Relaxed structures from a DFT study of Ru on La's site in La2O3 (P-3m1)

They can include metastable forms and reference structures, such as a clean host or a free molecule. Learned potentials proposed many of the starting structures, and made any amorphous part.

A periodic cell (23 La, 36 O and 1 Ru atoms, charge +4, net moment 1 μB), relaxed in DD-RSH-CAM:
60
Lattice="7.8705 0 -6.1266 -3.9353 6.8161 -6.1266 3.9353 6.8161 6.1266" pbc="T T T"
O 5.234 8.314 -9.912
O 5.955 5.741 -8.499
O 1.866 5.836 -8.298
La 3.845 4.681 -7.763
La 1.932 8.109 -7.641
La 5.92 7.767 -7.395
O 3.98 9.033 -7.182
O 7.791 6.473 -6.152
O 6.452 3.111 -6.077
O 2.212 3.405 -6.128
O 4.238 6.378 -6.077
O -0.318 7.013 -6.075
O 6.112 10.572 -6.08
O 7.832 0.674 -5.952
Ru 7.824 2.3 -4.905
La -1.903 5.62 -4.745
La 2.171 5.551 -4.663
La 0.084 8.984 -4.656
La 3.963 9.14 -4.651
La 3.865 2.218 -4.614
La 7.903 9.27 -4.629
La 5.879 12.623 -4.626
La 6.02 5.702 -4.527
O 0.063 4.56 -4.15
O 2.067 7.89 -4.048
O 5.944 8.019 -4.034
O 3.88 11.403 -4.017
O 7.849 11.53 -3.997
O 6.34 1.543 -3.918
O 7.817 3.943 -3.897
O 4.132 4.468 -3.947
O -0.117 2.314 -2.357
O 9.803 5.628 -2.304
O 3.869 2.263 -2.219
O 2.058 5.578 -2.238
O -0.036 8.879 -2.218
O 7.954 9.203 -2.235
O 1.821 12.494 -2.176
O 6.081 5.752 -2.121
O 3.947 9.126 -2.09
La 0.04 4.579 -1.727
La 9.801 7.88 -1.694
La 1.87 1.169 -1.586
La 4.117 4.589 -1.574
La 2.047 7.839 -1.602
La 5.997 8.073 -1.566
La -0.063 11.152 -1.637
La 3.84 11.423 -1.611
La 7.991 4.486 -1.432
O 3.838 6.664 -0.021
O 8.149 6.987 0.025
O 1.884 10.352 0.038
O 5.568 3.395 0.057
O 1.37 3.07 0.161
La 1.91 5.611 1.447
La 3.88 9.063 1.409
La 5.741 5.64 1.51
O 1.899 7.885 2.001
O 3.82 4.417 2.112
O 5.853 7.931 2.063

A periodic cell (23 La, 36 O and 1 Ru atoms, charge +3, net moment 2 μB), relaxed in DD-RSH-CAM:
60
Lattice="7.8705 0 -6.1266 -3.9353 6.8161 -6.1266 3.9353 6.8161 6.1266" pbc="T T T"
O 5.883 5.823 -8.466
O 3.86 9.064 -8.459
O 1.921 5.908 -8.419
La 3.934 4.613 -7.677
La 5.87 7.925 -7.532
La 1.944 7.991 -7.413
O 5.646 3.888 -6.236
O 5.816 10.242 -6.174
O -0.024 6.937 -6.052
O 3.998 6.935 -6.127
O 2.047 10.126 -6.113
O 2.139 3.499 -6.024
O 7.762 6.72 -6.021
O 6.703 1.639 -4.664
La 3.905 2.414 -4.67
La -2.038 5.598 -4.718
La 5.966 12.479 -4.673
La 5.891 5.701 -4.629
La 7.896 9.071 -4.558
La 1.937 5.614 -4.473
La 0.097 9.004 -4.517
La 3.969 9.084 -4.508
Ru 8.167 2.462 -4.28
O -0.036 4.538 -3.971
O 7.837 11.316 -3.951
O 3.989 11.363 -3.977
O 7.962 4.208 -3.932
O 2.006 7.904 -3.862
O 5.914 7.97 -3.893
O -2.24 8.216 -3.941
O 3.951 4.614 -3.844
O 9.786 5.654 -2.288
O 2.001 12.493 -2.275
O -0.02 2.237 -2.236
O 3.996 2.27 -2.195
O -0.014 8.956 -2.183
O 6.037 5.673 -2.125
O 3.969 9.127 -2.064
O 7.926 9.066 -2.142
O 1.953 5.564 -1.976
La 1.919 1.097 -1.571
La 0.011 11.327 -1.576
La 3.961 11.428 -1.587
La -0.176 4.518 -1.511
La 4.084 4.597 -1.528
La 2.003 7.916 -1.462
La 9.878 7.888 -1.507
La 5.964 7.978 -1.518
La 7.95 4.503 -1.403
O 0.059 13.215 -0.185
O 3.944 6.768 0.013
O 1.915 10.284 0.017
O 8.101 6.867 0.107
O 1.188 2.971 0.289
La 5.945 5.705 1.503
La 2.022 5.751 1.474
La 3.946 9.103 1.502
O 3.92 4.471 2.015
O 1.992 7.92 2.118
O 5.95 7.989 2.107

A periodic cell (23 La, 36 O and 1 Ru atoms, charge +2, net moment 3 μB), relaxed in DD-RSH-CAM:
60
Lattice="7.8705 0 -6.1266 -3.9353 6.8161 -6.1266 3.9353 6.8161 6.1266" pbc="T T T"
O 5.383 8.199 -9.987
O 5.913 5.687 -8.374
O 1.843 5.811 -8.333
La 3.8 4.66 -7.716
La 5.828 7.858 -7.575
La 1.924 8.062 -7.577
O 3.935 9.087 -7.184
O 2.021 3.491 -6.229
O 4.074 6.454 -6.088
O 7.834 6.502 -6.085
O -0.252 7.005 -6.086
O 6.15 10.523 -6.09
O 7.844 0.62 -6.008
O 6.453 3.121 -6.008
Ru 7.871 2.272 -4.895
La 3.938 9.087 -4.654
La 4.038 2.226 -4.609
La 2.061 5.59 -4.628
La 6.003 5.637 -4.617
La -1.976 5.79 -4.612
La -0.087 9.021 -4.618
La 7.902 9.215 -4.627
La 5.889 12.602 -4.617
O -0.028 4.588 -4.114
O 4.061 4.479 -3.987
O 1.987 7.911 -4.033
O 5.931 7.987 -4.033
O 3.889 11.365 -4.034
O 7.865 11.502 -3.985
O 6.377 1.461 -3.861
O 7.917 3.97 -3.86
O 0 2.271 -2.432
O 3.936 2.26 -2.247
O 2.015 5.58 -2.194
O 6.08 5.72 -2.206
O 9.828 5.685 -2.247
O -0.052 8.913 -2.206
O 7.936 9.179 -2.192
O 1.856 12.508 -2.194
O 3.936 9.089 -2.149
La 1.924 1.17 -1.618
La -0.006 4.489 -1.618
La 4.103 4.604 -1.59
La 2.002 7.868 -1.577
La 5.96 8.021 -1.577
La 9.889 7.973 -1.618
La -0.031 11.184 -1.591
La 3.845 11.373 -1.577
La 7.989 4.526 -1.447
O 3.98 6.728 -0.103
O 1.87 10.233 -0.098
O 5.521 3.468 0.036
O 8.16 6.939 0.042
O 1.444 3.075 0.119
La 3.935 9.088 1.389
La 1.879 5.614 1.516
La 5.777 5.645 1.498
O 1.944 7.904 2.012
O 5.956 7.955 2.011
O 3.817 4.467 2.141

A periodic cell (23 La, 36 O and 1 Ru atoms, charge +1, net moment 2 μB), relaxed in DD-RSH-CAM:
60
Lattice="7.8705 0 -6.1266 -3.9353 6.8161 -6.1266 3.9353 6.8161 6.1266" pbc="T T T"
O 5.912 5.684 -8.352
O 1.856 5.797 -8.346
La 3.806 4.649 -7.707
La 5.834 7.875 -7.603
La 1.935 8.049 -7.605
O 3.935 9.087 -7.197
O 1.985 3.501 -6.247
O 4.032 6.45 -6.094
O 7.837 6.543 -6.085
O -0.22 6.984 -6.083
O 6.176 10.485 -6.097
O 7.843 0.524 -6.02
O 6.381 3.164 -6.016
Ru 7.871 2.271 -4.911
La 3.938 9.088 -4.672
La 4.064 2.221 -4.59
La 2.043 5.603 -4.627
La 6 5.611 -4.627
La -1.985 5.814 -4.595
La -0.106 9.04 -4.629
La 7.899 9.194 -4.624
La 5.915 12.612 -4.629
O -0.031 4.58 -4.093
O 4.041 4.478 -3.979
O 1.986 7.922 -4.041
O 5.923 7.98 -4.038
O 3.9 11.361 -4.039
O 7.875 11.485 -3.977
O 6.304 1.413 -3.876
O 7.912 4.054 -3.875
O -2.418 8.163 -3.88
O -0.002 2.272 -2.403
O 3.934 2.264 -2.222
O 2.008 5.6 -2.192
O 6.06 5.715 -2.219
O 9.832 5.683 -2.224
O -0.048 8.932 -2.221
O 3.936 9.089 -2.172
O 7.924 9.166 -2.187
O 1.875 12.505 -2.19
La 1.915 1.174 -1.582
La -0.002 4.482 -1.585
La 4.087 4.604 -1.58
La 1.999 7.887 -1.585
La 5.945 8.01 -1.583
La 9.895 7.975 -1.583
La -0.023 11.195 -1.581
La 3.861 11.367 -1.58
La 7.972 4.524 -1.474
O 4.009 6.755 -0.122
O 1.877 10.192 -0.117
O 5.538 3.509 0.03
O 8.122 6.923 0.043
O 1.529 3.124 0.107
La 3.934 9.087 1.41
La 1.861 5.593 1.533
La 5.797 5.654 1.501
O 1.95 7.903 2.034
O 5.952 7.961 2.034
O 3.827 4.484 2.148

A periodic cell (23 La, 36 O and 1 Ru atoms, net moment 3 μB), relaxed in DD-RSH-CAM:
60
Lattice="7.8705 0 -6.1266 -3.9353 6.8161 -6.1266 3.9353 6.8161 6.1266" pbc="T T T"
O 4.02 9.143 -8.565
O 5.91 5.742 -8.389
O 1.963 5.726 -8.268
La 1.984 8.002 -7.758
La 3.955 4.559 -7.658
La 5.925 7.964 -7.642
O 5.669 3.681 -6.266
O 4.05 6.941 -6.188
O 5.851 10.138 -6.233
O 2.106 10.165 -6.175
O 1.922 3.439 -6.086
O -0.002 6.787 -6.056
O 7.828 6.854 -6.112
La -2.007 5.649 -4.652
La 3.914 2.336 -4.567
La 1.895 5.652 -4.577
La 5.883 5.68 -4.638
La 0.102 9.059 -4.635
La 3.972 9.069 -4.617
La 7.893 9.068 -4.579
La 5.938 12.559 -4.593
Ru 8.666 2.747 -4.228
O -2.019 8.002 -4.098
O 7.884 4.507 -4.043
O 7.86 11.331 -3.952
O 3.994 11.354 -3.967
O 5.657 1.079 -3.927
O -0.031 4.526 -3.917
O 3.91 4.601 -3.902
O 2.01 7.904 -3.941
O 5.925 7.945 -3.924
O 0.037 9.027 -2.255
O 5.926 5.66 -2.19
O 9.828 5.703 -2.24
O 3.948 9.078 -2.16
O 7.887 9.057 -2.155
O 2.015 12.491 -2.201
O -0.001 2.27 -2.122
O 1.932 5.62 -2.072
O 3.86 2.336 -2.026
La 0.002 11.351 -1.568
La 1.904 1.075 -1.452
La -0.112 4.532 -1.457
La 3.983 4.611 -1.524
La 7.911 4.567 -1.492
La 1.98 7.94 -1.518
La 5.932 7.948 -1.523
La 9.862 7.945 -1.452
La 3.967 11.353 -1.536
O -0.002 13.308 -0.18
O 7.863 6.747 -0.071
O 3.932 6.817 -0.004
O 1.952 10.202 0.007
O 1.771 3.328 0.305
La 2.036 5.743 1.519
La 5.983 5.704 1.534
La 3.949 9.102 1.542
O 4.003 4.546 2.071
O 1.995 7.97 2.206
O 5.909 7.963 2.203

A periodic cell (23 La, 36 O and 1 Ru atoms, charge -1, net moment 2 μB), relaxed in DD-RSH-CAM:
60
Lattice="7.8705 0 -6.1266 -3.9353 6.8161 -6.1266 3.9353 6.8161 6.1266" pbc="T T T"
O 3.953 9.109 -8.516
O 5.914 5.749 -8.373
O 1.972 5.704 -8.286
La 1.983 7.988 -7.775
La 3.958 4.553 -7.669
La 5.902 8.001 -7.695
O 5.646 3.668 -6.267
O 4.021 6.916 -6.168
O 5.85 10.133 -6.221
O 2.076 10.179 -6.158
O 1.908 3.429 -6.095
O 0.004 6.75 -6.061
O 7.853 6.853 -6.108
La 3.905 2.325 -4.57
La -1.992 5.661 -4.636
La 1.89 5.668 -4.584
La 5.867 5.672 -4.635
La 7.893 9.041 -4.589
La 0.091 9.113 -4.631
La 3.96 9.066 -4.623
La 5.944 12.535 -4.606
Ru 8.74 2.796 -4.217
O 7.872 4.535 -4.051
O -1.977 8.001 -4.122
O 3.992 11.349 -3.971
O 7.874 11.316 -3.962
O 5.628 1.037 -3.948
O -0.029 4.52 -3.899
O 3.891 4.59 -3.906
O 2.002 7.916 -3.945
O 5.916 7.937 -3.932
O 5.907 5.646 -2.193
O 9.823 5.71 -2.202
O 0.048 9.041 -2.233
O 7.879 9.048 -2.165
O 3.946 9.075 -2.173
O 2.033 12.514 -2.177
O -0.018 2.272 -2.103
O 3.873 2.317 -2.057
O 1.923 5.647 -2.104
La 0.011 11.363 -1.559
La 7.894 4.529 -1.536
La 3.938 4.584 -1.51
La 1.977 7.941 -1.515
La 5.92 7.929 -1.525
La 3.97 11.352 -1.532
La 1.902 1.118 -1.411
La -0.078 4.528 -1.423
La 9.849 7.948 -1.44
O 0.002 13.301 -0.164
O 7.82 6.775 -0.065
O 3.947 6.816 -0.015
O 1.978 10.19 0.012
O 1.932 3.416 0.16
La 2.038 5.688 1.533
La 5.997 5.726 1.543
La 3.937 9.101 1.555
O 4.043 4.58 2.121
O 1.993 7.96 2.216
O 5.892 7.979 2.221

A periodic cell (23 La, 36 O and 1 Ru atoms, charge -2, net moment 1 μB), relaxed in DD-RSH-CAM:
60
Lattice="7.8705 0 -6.1266 -3.9353 6.8161 -6.1266 3.9353 6.8161 6.1266" pbc="T T T"
O 3.925 9.065 -8.467
O 1.966 5.662 -8.321
O 5.906 5.697 -8.329
La 1.978 7.952 -7.775
La 3.938 4.519 -7.676
La 5.889 7.991 -7.727
O 5.592 3.571 -6.268
O 3.925 6.861 -6.164
O 5.853 10.121 -6.213
O 2.064 10.184 -6.186
O -0.009 6.672 -6.108
O 7.866 6.831 -6.13
La 3.924 9.054 -4.653
La 3.904 2.284 -4.58
La -1.987 5.648 -4.623
La 5.852 5.635 -4.632
La 1.888 5.668 -4.599
La 7.872 9.015 -4.617
La 0 9.133 -4.62
La 5.941 12.506 -4.625
Ru 8.816 2.813 -4.183
O -1.909 7.909 -4.052
O 5.629 0.998 -3.957
O 7.838 4.593 -4.023
O 1.965 7.912 -3.963
O 5.888 7.906 -3.975
O 3.975 11.34 -4.004
O 7.87 11.293 -3.976
O -0.025 4.501 -3.883
O 3.871 4.558 -3.917
O 5.877 5.637 -2.201
O 9.81 5.717 -2.163
O 0.049 9.049 -2.2
O 7.848 9.028 -2.207
O 3.928 9.066 -2.219
O 2.026 12.501 -2.195
O -0.025 2.259 -2.087
O 3.874 2.279 -2.078
O 1.913 5.648 -2.128
La 7.871 4.479 -1.594
La -0.009 11.362 -1.573
La 3.911 4.546 -1.509
La 1.971 7.934 -1.531
La 5.887 7.909 -1.545
La 3.957 11.338 -1.545
La 1.898 1.095 -1.415
La -0.063 4.518 -1.426
La 9.816 7.959 -1.447
O 0.04 13.279 -0.151
O 7.775 6.845 -0.054
O 3.961 6.839 -0.041
O 2.007 10.158 0.009
O 5.825 10.221 0.003
O 2.054 3.474 0.095
La 1.996 5.636 1.539
La 5.984 5.725 1.518
La 3.916 9.083 1.552
O 4.046 4.599 2.131
O 1.976 7.951 2.215
O 5.868 7.967 2.233

A periodic cell (23 La, 36 O and 1 Ru atoms, charge -3), relaxed in DD-RSH-CAM:
60
Lattice="7.8705 0 -6.1266 -3.9353 6.8161 -6.1266 3.9353 6.8161 6.1266" pbc="T T T"
O 3.904 9.016 -8.453
O 1.969 5.633 -8.355
O 5.904 5.682 -8.304
La 5.912 8.036 -7.825
La 3.928 4.512 -7.685
La 1.96 7.913 -7.747
O 5.548 3.525 -6.273
O 0.052 6.599 -6.151
O 5.876 10.132 -6.223
O 2.048 10.186 -6.187
O 3.841 6.805 -6.129
La 3.905 9.064 -4.684
La 3.899 2.268 -4.568
La -1.969 5.612 -4.621
La 5.812 5.644 -4.648
La 1.897 5.674 -4.59
La 7.869 9.004 -4.65
La -0.034 9.178 -4.594
La 5.954 12.507 -4.648
Ru 8.886 2.838 -4.105
O 7.767 4.63 -4.098
O -1.853 7.826 -4.109
O 1.968 7.911 -3.956
O 5.873 7.912 -4.012
O 3.974 11.349 -4.029
O 7.874 11.29 -3.992
O 5.623 0.982 -3.934
O 3.866 4.54 -3.893
O -0.012 4.494 -3.846
O 3.935 9.073 -2.254
O 5.87 5.643 -2.214
O 7.827 9.039 -2.247
O 0.108 9.07 -2.177
O 2.021 12.5 -2.178
O 1.926 5.643 -2.102
O 9.779 5.767 -2.136
O -0.021 2.271 -2.041
O 3.866 2.259 -2.042
La 7.886 4.426 -1.704
La 5.884 7.913 -1.559
La 3.952 11.336 -1.552
La -0.056 11.373 -1.589
La 3.926 4.53 -1.485
La 1.996 7.929 -1.52
La 1.883 1.079 -1.368
La -0.049 4.535 -1.389
La 9.784 7.994 -1.443
O 0.028 13.281 -0.153
O 4.012 6.872 -0.056
O 0.034 6.87 -0.023
O 7.74 6.95 -0.021
O 2.065 10.146 0.029
O 5.816 10.206 0
O 2.087 3.5 0.119
La 5.994 5.749 1.514
La 1.962 5.602 1.556
La 3.92 9.08 1.573
O 4.067 4.653 2.138
O 1.979 7.969 2.224
O 5.86 7.97 2.277

A periodic cell (23 La, 36 O and 1 Ru atoms, charge +1, net moment 4 μB), relaxed in DD-RSH-CAM:
60
Lattice="7.8705 0 -6.1266 -3.9353 6.8161 -6.1266 3.9353 6.8161 6.1266" pbc="T T T"
O 5.941 5.704 -8.382
O 1.868 5.719 -8.252
La 3.844 4.631 -7.703
La 5.825 7.893 -7.594
La 1.875 8.007 -7.574
O 3.891 9.067 -7.26
O 4.129 6.455 -6.091
O 7.865 6.534 -6.093
O -0.228 7.011 -6.08
O 6.128 10.396 -6.077
O 7.783 0.577 -5.99
O 6.378 3.078 -5.971
Ru 7.739 2.199 -4.816
La 2.057 5.626 -4.674
La -0.08 9.128 -4.679
La 3.962 9.091 -4.686
La 3.991 2.206 -4.602
La 5.981 5.615 -4.607
La -1.961 5.802 -4.603
La 7.906 9.179 -4.621
La 5.856 12.576 -4.571
O -0.02 4.59 -4.125
O 1.999 7.965 -4.118
O 4.017 4.468 -4.013
O 5.94 7.967 -4.029
O 3.897 11.35 -3.991
O 7.874 11.488 -3.985
O 7.926 3.947 -3.915
O -2.479 8.218 -3.922
O 6.059 1.225 -3.787
O 0.008 2.308 -2.357
O 3.934 2.24 -2.251
O 1.983 5.704 -2.328
O 6.066 5.709 -2.235
O 9.816 5.666 -2.208
O -0.066 8.949 -2.231
O 3.942 9.067 -2.178
O 7.928 9.157 -2.181
O 1.885 12.521 -2.125
La 1.958 1.215 -1.58
La 0.085 4.538 -1.612
La 3.967 4.556 -1.551
La 1.985 7.918 -1.628
La 5.954 7.985 -1.581
La 9.887 7.957 -1.602
La -0.034 11.207 -1.553
La 7.933 4.531 -1.468
La 3.842 11.329 -1.55
O 2.144 3.563 -0.217
O 1.885 10.193 -0.099
O 5.938 10.235 -0.089
O 3.913 6.731 -0.04
O 8.04 6.852 0.031
O 5.563 3.554 0.061
La 3.932 9.08 1.421
La 1.936 5.607 1.474
La 5.803 5.654 1.52
O 1.96 7.92 2.07
O 5.918 7.953 2.079
O 3.875 4.519 2.232

A periodic cell (23 La, 36 O and 1 Ru atoms, charge +5), relaxed in DD-RSH-CAM:
60
Lattice="7.8705 0 -6.1266 -3.9353 6.8161 -6.1266 3.9353 6.8161 6.1266" pbc="T T T"
O 5.235 8.315 -10.051
O 5.924 5.72 -8.432
O 1.821 5.833 -8.29
La 3.811 4.707 -7.745
La 5.838 7.817 -7.485
La 1.883 8.075 -7.483
O 3.935 9.087 -7.304
O 2.177 3.4 -6.111
O 7.822 6.423 -6.093
O 4.168 6.496 -6.051
O -0.315 7.057 -6.092
O 6.064 10.584 -6.053
O 7.856 0.764 -5.984
O 6.576 3.039 -5.988
Ru 7.872 2.272 -4.889
La 3.896 2.235 -4.695
La -1.914 5.663 -4.693
La 2.129 5.546 -4.622
La 5.992 5.728 -4.59
La -0.002 8.989 -4.589
La 3.935 9.087 -4.627
La 7.906 9.293 -4.622
La 5.815 12.547 -4.591
O 0.025 4.58 -4.122
O 4.122 4.48 -3.987
O 2.006 7.88 -4.03
O 5.945 8.021 -4.028
O 3.854 11.361 -4.029
O 7.832 11.553 -3.986
O 6.555 1.539 -3.923
O 7.895 3.781 -3.923
O 0 2.271 -2.415
O 3.96 2.232 -2.307
O 9.793 5.677 -2.306
O 2.045 5.537 -2.205
O 6.109 5.731 -2.163
O -0.059 8.884 -2.163
O 7.955 9.228 -2.204
O 1.806 12.5 -2.204
O 3.935 9.088 -2.095
La 1.949 1.151 -1.675
La -0.003 4.518 -1.675
La 9.861 7.962 -1.675
La 4.137 4.571 -1.621
La 2.014 7.811 -1.597
La 6 8.06 -1.597
La -0.077 11.17 -1.619
La 3.792 11.39 -1.597
La 8.02 4.555 -1.357
O 3.824 6.639 0.014
O 8.235 6.969 0.033
O 1.871 10.409 0.015
O 1.313 3.012 0.138
O 5.509 3.368 0.071
La 1.955 5.732 1.434
La 3.935 9.086 1.387
La 5.709 5.608 1.504
O 5.923 7.912 2.004
O 1.923 7.954 2.005
O 3.79 4.417 2.141

A periodic cell (24 La and 36 O atoms), relaxed in DD-RSH-CAM:
60
Lattice="7.8705 0 -6.1266 -3.9353 6.8161 -6.1266 3.9353 6.8161 6.1266" pbc="T T T"
O 2.001 5.678 -8.3
O 5.935 5.682 -8.301
O 3.969 9.085 -8.299
La 3.969 4.543 -7.648
La 1.998 7.95 -7.649
La 5.935 7.952 -7.648
O 2.003 3.409 -6.122
O 5.937 3.412 -6.131
O -3.908 6.815 -6.129
O 0.035 6.811 -6.135
O 3.973 6.811 -6.124
O 1.995 10.224 -6.128
O 5.94 10.226 -6.127
La 3.967 2.272 -4.605
La 7.903 2.271 -4.606
La -1.935 5.677 -4.604
La 1.998 5.679 -4.604
La 5.932 5.677 -4.605
La 0.03 9.088 -4.605
La 3.968 9.088 -4.603
La 7.901 9.088 -4.605
La 5.937 12.495 -4.605
O 5.935 1.136 -3.953
O 0.031 4.541 -3.955
O 3.965 4.542 -3.954
O 7.904 4.541 -3.953
O -1.936 7.95 -3.954
O 2.001 7.952 -3.955
O 5.935 7.951 -3.954
O 3.967 11.36 -3.956
O 7.904 11.358 -3.954
O 0.033 2.272 -2.176
O 3.968 2.27 -2.173
O 2 5.68 -2.173
O 5.936 5.681 -2.172
O 9.869 5.679 -2.175
O 0.033 9.086 -2.173
O 3.966 9.087 -2.171
O 7.902 9.088 -2.173
O 1.999 12.496 -2.174
La 2 1.137 -1.524
La 0.03 4.544 -1.523
La 3.969 4.543 -1.523
La 7.902 4.542 -1.523
La 2 7.95 -1.522
La 9.871 7.949 -1.522
La 5.936 7.952 -1.524
La 0.032 11.358 -1.521
La 3.966 11.361 -1.523
O 2.002 3.401 -0.002
O 0.035 6.813 -0.003
O 3.967 6.809 0.004
O 7.903 6.817 -0.008
O 1.995 10.229 0
La 2.001 5.68 1.521
La 5.933 5.678 1.523
La 3.969 9.085 1.522
O 3.968 4.542 2.173
O 2 7.952 2.172
O 5.936 7.95 2.171
